Relaxed structures: InAlO3

In InAlO3, one Al atom in 8 was replaced by Mg, Ge or Sn. All runs used one cell of 40 atoms, in which the atoms and the lattice relaxed.

InAlO3 (R3c), relaxed in r2SCAN+rVV10:
{"group": "R3c", "cell": {"a": 5.132, "c": 13.267}, "sites": [["Al", "6a", 0, 0, 0.1491], ["In", "6a", 0, 0, 0.3706], ["O", "18b", 0.0104, 0.4009, 0.4101]]}

Mg substituting for Al in InAlO3 (R3c), 1 in 8, relaxed in r2SCAN:
{"group": "R3", "cell": {"a": 10.318, "c": 13.501}, "sites": [["Al", "3a", 0, 0, 0.6491], ["Al", "9b", 0.0005, 0.5006, 0.1496], ["Al", "9b", 0.0013, 0.5019, 0.6491], ["In", "3a", 0, 0, 0.3632], ["In", "3a", 0, 0, 0.8685], ["In", "9b", 0.001, 0.5008, 0.3684], ["In", "9b", 0.0014, 0.5, 0.8671], ["Mg", "3a", 0, 0, 0.1463], ["O", "9b", 0.0307, 0.3597, 0.08], ["O", "9b", 0.032, 0.6725, 0.5755], ["O", "9b", 0.0325, 0.172, 0.5788], ["O", "9b", 0.0368, 0.8527, 0.0731], ["O", "9b", 0.14, 0.6693, 0.0781], ["O", "9b", 0.1408, 0.4671, 0.5782], ["O", "9b", 0.1611, 0.1327, 0.7445], ["O", "9b", 0.1687, 0.0291, 0.2484]]}

Mg substituting for Al in InAlO3 (R3c), 1 in 8, relaxed in PBEsol:
{"group": "R3", "cell": {"a": 10.329, "c": 13.509}, "sites": [["Al", "3a", 0, 0, 0.6493], ["Al", "9b", 0.0006, 0.5006, 0.1497], ["Al", "9b", 0.001, 0.5016, 0.6494], ["In", "3a", 0, 0, 0.3635], ["In", "3a", 0, 0, 0.8688], ["In", "9b", 0.0009, 0.5009, 0.3688], ["In", "9b", 0.0014, 0.5, 0.8675], ["Mg", "3a", 0, 0, 0.1463], ["O", "9b", 0.0308, 0.3595, 0.0798], ["O", "9b", 0.032, 0.6725, 0.5753], ["O", "9b", 0.0327, 0.1722, 0.5786], ["O", "9b", 0.0367, 0.8525, 0.0732], ["O", "9b", 0.1402, 0.6695, 0.0778], ["O", "9b", 0.1409, 0.467, 0.5781], ["O", "9b", 0.1609, 0.1326, 0.7443], ["O", "9b", 0.1683, 0.0288, 0.2482]]}

Mg substituting for Al in InAlO3 (R3c), 1 in 8, relaxed in r2SCAN+rVV10:
{"group": "R3", "cell": {"a": 10.3, "c": 13.433}, "sites": [["Al", "3a", 0, 0, 0.6492], ["Al", "9b", 0.0005, 0.5005, 0.1496], ["Al", "9b", 0.0012, 0.5017, 0.6492], ["In", "3a", 0, 0, 0.3638], ["In", "3a", 0, 0, 0.8693], ["In", "9b", 0.0009, 0.5007, 0.3693], ["In", "9b", 0.0014, 0.5001, 0.8679], ["Mg", "3a", 0, 0, 0.1464], ["O", "9b", 0.0312, 0.3601, 0.0796], ["O", "9b", 0.0324, 0.6724, 0.5753], ["O", "9b", 0.0328, 0.172, 0.5785], ["O", "9b", 0.0369, 0.8532, 0.0731], ["O", "9b", 0.1397, 0.6693, 0.0777], ["O", "9b", 0.1404, 0.4668, 0.578], ["O", "9b", 0.1612, 0.1324, 0.7442], ["O", "9b", 0.1686, 0.0294, 0.248]]}

Ge substituting for Al in InAlO3 (R3c), 1 in 8, relaxed in r2SCAN:
{"group": "R3", "cell": {"a": 10.342, "c": 13.326}, "sites": [["Al", "3a", 0, 0, 0.6488], ["Al", "9b", 0.1664, 0.3343, 0.9816], ["Al", "9b", 0.1668, 0.3347, 0.4814], ["Ge", "3a", 0, 0, 0.1511], ["In", "3a", 0, 0, 0.378], ["In", "3a", 0, 0, 0.8699], ["In", "9b", 0.003, 0.5005, 0.3695], ["In", "9b", 0.1675, 0.8292, 0.2052], ["O", "9b", 0.0306, 0.8615, 0.0791], ["O", "9b", 0.0357, 0.6706, 0.577], ["O", "9b", 0.0359, 0.3625, 0.0762], ["O", "9b", 0.0369, 0.1715, 0.5751], ["O", "9b", 0.1357, 0.6727, 0.0761], ["O", "9b", 0.1365, 0.4656, 0.5767], ["O", "9b", 0.1579, 0.0241, 0.2443], ["O", "9b", 0.1618, 0.1305, 0.742]]}

Ge substituting for Al in InAlO3 (R3c), 1 in 8, relaxed in r2SCAN+rVV10:
{"group": "R3", "cell": {"a": 10.324, "c": 13.255}, "sites": [["Al", "3a", 0, 0, 0.6487], ["Al", "9b", 0.1664, 0.3342, 0.9817], ["Al", "9b", 0.1669, 0.3347, 0.4814], ["Ge", "3a", 0, 0, 0.1512], ["In", "3a", 0, 0, 0.3791], ["In", "3a", 0, 0, 0.8707], ["In", "9b", 0.003, 0.5006, 0.3704], ["In", "9b", 0.1675, 0.8292, 0.2062], ["O", "9b", 0.0309, 0.8618, 0.0787], ["O", "9b", 0.036, 0.6705, 0.5766], ["O", "9b", 0.0362, 0.3628, 0.0759], ["O", "9b", 0.0372, 0.1715, 0.5747], ["O", "9b", 0.1353, 0.6726, 0.0758], ["O", "9b", 0.1362, 0.4653, 0.5763], ["O", "9b", 0.1579, 0.0244, 0.244], ["O", "9b", 0.1619, 0.1302, 0.7416]]}

Ge substituting for Al in InAlO3 (R3c), 1 in 8, relaxed in HSE06:
{"group": "R3", "cell": {"a": 10.32, "c": 13.35}, "sites": [["Al", "3a", 0, 0, 0.6489], ["Al", "9b", 0.1664, 0.3344, 0.9815], ["Al", "9b", 0.1669, 0.3347, 0.4815], ["Ge", "3a", 0, 0, 0.1512], ["In", "3a", 0, 0, 0.377], ["In", "3a", 0, 0, 0.869], ["In", "9b", 0.0027, 0.5005, 0.3686], ["In", "9b", 0.1675, 0.8293, 0.2042], ["O", "9b", 0.0299, 0.8611, 0.0794], ["O", "9b", 0.035, 0.6709, 0.5774], ["O", "9b", 0.0351, 0.3618, 0.0763], ["O", "9b", 0.0361, 0.1718, 0.5755], ["O", "9b", 0.1364, 0.673, 0.0765], ["O", "9b", 0.1375, 0.4665, 0.5769], ["O", "9b", 0.1577, 0.0236, 0.2441], ["O", "9b", 0.1615, 0.1314, 0.7425]]}

Sn substituting for Al in InAlO3 (R3c), 1 in 8, relaxed in r2SCAN:
{"group": "R3", "cell": {"a": 10.409, "c": 13.49}, "sites": [["Al", "3a", 0, 0, 0.6493], ["Al", "9b", 0.0003, 0.5003, 0.6484], ["Al", "9b", 0.1674, 0.3354, 0.481], ["In", "3a", 0, 0, 0.3784], ["In", "3a", 0, 0, 0.8682], ["In", "9b", 0.0066, 0.502, 0.3667], ["In", "9b", 0.17, 0.827, 0.2036], ["O", "9b", 0.0326, 0.8498, 0.0749], ["O", "9b", 0.0334, 0.6701, 0.5753], ["O", "9b", 0.0335, 0.3597, 0.0794], ["O", "9b", 0.0378, 0.1709, 0.5759], ["O", "9b", 0.1375, 0.6703, 0.0768], ["O", "9b", 0.1393, 0.4665, 0.5783], ["O", "9b", 0.1616, 0.1295, 0.742], ["O", "9b", 0.1638, 0.0216, 0.2492], ["Sn", "3a", 0, 0, 0.1494]]}

Sn substituting for Al in InAlO3 (R3c), 1 in 8, relaxed in r2SCAN+rVV10:
{"group": "R3", "cell": {"a": 10.39, "c": 13.419}, "sites": [["Al", "3a", 0, 0, 0.6492], ["Al", "9b", 0.0002, 0.5001, 0.6485], ["Al", "9b", 0.1674, 0.3354, 0.481], ["In", "3a", 0, 0, 0.3795], ["In", "3a", 0, 0, 0.8688], ["In", "9b", 0.0067, 0.5021, 0.3675], ["In", "9b", 0.1699, 0.8268, 0.2046], ["O", "9b", 0.0327, 0.85, 0.0748], ["O", "9b", 0.0338, 0.6699, 0.5749], ["O", "9b", 0.0338, 0.3598, 0.0792], ["O", "9b", 0.0383, 0.1709, 0.5755], ["O", "9b", 0.1371, 0.6703, 0.0764], ["O", "9b", 0.139, 0.4662, 0.578], ["O", "9b", 0.1617, 0.129, 0.7416], ["O", "9b", 0.1638, 0.0216, 0.2491], ["Sn", "3a", 0, 0, 0.1495]]}

Sn substituting for Al in InAlO3 (R3c), 1 in 8, relaxed in HSE06:
{"group": "R3", "cell": {"a": 10.386, "c": 13.509}, "sites": [["Al", "3a", 0, 0, 0.6496], ["Al", "9b", 0.0003, 0.5003, 0.6484], ["Al", "9b", 0.1675, 0.3355, 0.4811], ["In", "3a", 0, 0, 0.3773], ["In", "3a", 0, 0, 0.8676], ["In", "9b", 0.0065, 0.5019, 0.3659], ["In", "9b", 0.1702, 0.8272, 0.2028], ["O", "9b", 0.032, 0.8494, 0.075], ["O", "9b", 0.0325, 0.6703, 0.5757], ["O", "9b", 0.0328, 0.3591, 0.0795], ["O", "9b", 0.037, 0.171, 0.5765], ["O", "9b", 0.1385, 0.6705, 0.0772], ["O", "9b", 0.1399, 0.4671, 0.5784], ["O", "9b", 0.1613, 0.1303, 0.7425], ["O", "9b", 0.1635, 0.021, 0.2491], ["Sn", "3a", 0, 0, 0.1493]]}
